Relaxed structures: KH2PO3S

In KH2PO3S, every S atom was replaced by Se or Te. Each began in the structure of KH2PO3S, and the atoms and the lattice relaxed within its symmetry.

KH2PO3S (Cm), relaxed in LDA (GPAW):
{"group": "Cm", "cell": {"a": 6.354, "b": 6.176, "c": 5.72, "beta": 109.65}, "sites": [["H", "4b", 0.0211, 0.1755, 0.1909], ["K", "2a", 0.3422, 0.5, 0.6041], ["O", "2a", 0.097, 0, 0.0941], ["O", "4b", 0.4576, 0.2002, 0.2806], ["P", "2a", 0.3477, 0, 0.1131], ["S", "2a", 0.3899, 0, 0.7878]]}

KH2PO3Te (Cm), relaxed in LDA (GPAW):
{"group": "Cm", "cell": {"a": 6.51, "b": 6.294, "c": 6.218, "beta": 108.92}, "sites": [["H", "4b", 0.0196, 0.1797, 0.1977], ["K", "2a", 0.338, 0.5, 0.5655], ["O", "2a", 0.1033, 0, 0.1228], ["O", "4b", 0.4556, 0.1977, 0.2783], ["P", "2a", 0.3438, 0, 0.1282], ["Te", "2a", 0.3987, 0, 0.7736]]}
